Relaxed structures: WMoS2Se2

In WMoS2Se2, one W atom in 4 was replaced by Sc or Ta. All runs used one cell of 24 atoms, in which the atoms and the lattice relaxed.

WMoS2Se2 (P3m1), relaxed in r2SCAN+D3(BJ) (VASP):
{"group": "P3m1", "cell": {"a": 3.233, "c": 12.671}, "sites": [["Mo", "1a", 0, 0, 0.2452], ["S", "1a", 0, 0, 0.6251], ["S", "1c", "2/3", "1/3", 0.1253], ["Se", "1a", 0, 0, 0.8798], ["Se", "1c", "2/3", "1/3", 0.3789], ["W", "1c", "2/3", "1/3", 0.7456]]}

WMoS2Se2 (P3m1), relaxed in r2SCAN+rVV10 (VASP):
{"group": "P3m1", "cell": {"a": 3.235, "c": 12.766}, "sites": [["Mo", "1a", 0, 0, 0.7547], ["S", "1a", 0, 0, 0.374], ["S", "1c", "2/3", "1/3", 0.8739], ["Se", "1a", 0, 0, 0.1213], ["Se", "1c", "2/3", "1/3", 0.6218], ["W", "1c", "2/3", "1/3", 0.2544]]}

WMoS2Se2 (P3m1), relaxed in vdW-DF2 (SIESTA):
{"group": "P3m1", "cell": {"a": 3.372, "c": 13.214}, "sites": [["Mo", "1a", 0, 0, 0.245], ["S", "1a", 0, 0, 0.6274], ["S", "1c", "2/3", "1/3", 0.1276], ["Se", "1a", 0, 0, 0.8776], ["Se", "1c", "2/3", "1/3", 0.3777], ["W", "1c", "2/3", "1/3", 0.7448]]}

Sc substituting for W in WMoS2Se2 (P3m1), 1 in 4, relaxed in r2SCAN+D3(BJ) (VASP):
{"group": "P3m1", "cell": {"a": 6.57, "c": 12.553}, "sites": [["Mo", "1c", "2/3", "1/3", 0.7538], ["Mo", "3d", 0.1667, 0.3334, 0.7538], ["S", "1a", 0, 0, 0.8733], ["S", "1c", "2/3", "1/3", 0.3701], ["S", "3d", 0.1727, 0.3455, 0.3788], ["S", "3d", 0.5, 0, 0.8734], ["Sc", "1a", 0, 0, 0.2594], ["Se", "1a", 0, 0, 0.6205], ["Se", "1c", "2/3", "1/3", 0.1246], ["Se", "3d", 0, 0.5, 0.6203], ["Se", "3d", 0.1697, 0.3393, 0.1179], ["W", "3d", 0.0122, 0.5061, 0.2551]]}

Sc substituting for W in WMoS2Se2 (P3m1), 1 in 4, relaxed in rev-vdW-DF2 (VASP):
{"group": "P3m1", "cell": {"a": 6.564, "c": 12.548}, "sites": [["Mo", "1c", "2/3", "1/3", 0.7539], ["Mo", "3d", 0.1667, 0.3334, 0.7539], ["S", "1a", 0, 0, 0.8745], ["S", "1c", "2/3", "1/3", 0.3723], ["S", "3d", 0.0001, 0.5, 0.8747], ["S", "3d", 0.1723, 0.3445, 0.3804], ["Sc", "1a", 0, 0, 0.26], ["Se", "1a", 0, 0, 0.6187], ["Se", "1c", "2/3", "1/3", 0.1221], ["Se", "3d", 0.0001, 0.5, 0.6186], ["Se", "3d", 0.169, 0.338, 0.1165], ["W", "3d", 0.0091, 0.5045, 0.2555]]}

Sc substituting for W in WMoS2Se2 (P3m1), 1 in 4, relaxed in vdW-DF2 (SIESTA):
{"group": "P3m1", "cell": {"a": 6.855, "c": 13.078}, "sites": [["Mo", "1c", "2/3", "1/3", 0.7543], ["Mo", "3d", 0.1667, 0.3333, 0.7544], ["S", "1a", 0, 0, 0.8717], ["S", "1c", "2/3", "1/3", 0.37], ["S", "3d", 0.1733, 0.3466, 0.3744], ["S", "3d", 0.5, 0.0001, 0.8717], ["Sc", "1a", 0, 0, 0.2604], ["Se", "1a", 0, 0, 0.6217], ["Se", "1c", "2/3", "1/3", 0.124], ["Se", "3d", 0, 0.5, 0.6217], ["Se", "3d", 0.1697, 0.3394, 0.1213], ["W", "3d", 0.0061, 0.5031, 0.2558]]}

Ta substituting for W in WMoS2Se2 (P3m1), 1 in 4, relaxed in r2SCAN+D3(BJ) (VASP):
{"group": "P3m1", "cell": {"a": 6.523, "c": 12.521}, "sites": [["Mo", "1c", "2/3", "1/3", 0.7537], ["Mo", "3d", 0.1667, 0.3334, 0.7538], ["S", "1a", 0, 0, 0.8742], ["S", "1c", "2/3", "1/3", 0.3752], ["S", "3d", 0.169, 0.3379, 0.3769], ["S", "3d", 0.5, 0.0001, 0.8742], ["Se", "1a", 0, 0, 0.6195], ["Se", "1c", "2/3", "1/3", 0.1215], ["Se", "3d", 0.0001, 0.5001, 0.6193], ["Se", "3d", 0.1683, 0.3366, 0.1199], ["Ta", "1a", 0, 0, 0.2565], ["W", "3d", 0.0009, 0.5005, 0.2558]]}

Ta substituting for W in WMoS2Se2 (P3m1), 1 in 4, relaxed in rev-vdW-DF2 (VASP):
{"group": "P3m1", "cell": {"a": 6.524, "c": 12.523}, "sites": [["Mo", "1c", "2/3", "1/3", 0.7537], ["Mo", "3d", 0.1667, 0.3334, 0.7538], ["S", "1a", 0, 0, 0.8753], ["S", "1c", "2/3", "1/3", 0.3768], ["S", "3d", 0.1689, 0.3379, 0.3785], ["S", "3d", 0.5, 0.0001, 0.8752], ["Se", "1a", 0, 0, 0.6178], ["Se", "1c", "2/3", "1/3", 0.12], ["Se", "3d", 0.0002, 0.5001, 0.6177], ["Se", "3d", 0.1683, 0.3366, 0.1184], ["Ta", "1a", 0, 0, 0.2569], ["W", "3d", 0.0011, 0.5005, 0.2562]]}

Ta substituting for W in WMoS2Se2 (P3m1), 1 in 4, relaxed in r2SCAN+rVV10 (VASP):
{"group": "P3m1", "cell": {"a": 6.529, "c": 12.607}, "sites": [["Mo", "1c", "2/3", "1/3", 0.7535], ["Mo", "3d", 0.1667, 0.3334, 0.7536], ["S", "1a", 0, 0, 0.8734], ["S", "1c", "2/3", "1/3", 0.3743], ["S", "3d", 0.1691, 0.3382, 0.3762], ["S", "3d", 0.5, 0, 0.8734], ["Se", "1a", 0, 0, 0.62], ["Se", "1c", "2/3", "1/3", 0.1226], ["Se", "3d", 0.0001, 0.5001, 0.6199], ["Se", "3d", 0.1685, 0.3369, 0.1209], ["Ta", "1a", 0, 0, 0.2568], ["W", "3d", 0.001, 0.5005, 0.2559]]}

Ta substituting for W in WMoS2Se2 (P3m1), 1 in 4, relaxed in vdW-DF2 (SIESTA):
{"group": "P3m1", "cell": {"a": 6.796, "c": 13.092}, "sites": [["Mo", "1c", "2/3", "1/3", 0.754], ["Mo", "3d", 0.1667, 0.3334, 0.7541], ["S", "1a", 0, 0, 0.8719], ["S", "1c", "2/3", "1/3", 0.3727], ["S", "3d", 0.1685, 0.3369, 0.3737], ["S", "3d", 0.5, 0.0001, 0.8719], ["Se", "1a", 0, 0, 0.621], ["Se", "1c", "2/3", "1/3", 0.1236], ["Se", "3d", 0.0001, 0.5, 0.6209], ["Se", "3d", 0.1678, 0.3355, 0.1226], ["Ta", "1a", 0, 0, 0.2576], ["W", "3d", 0.0005, 0.5002, 0.2566]]}
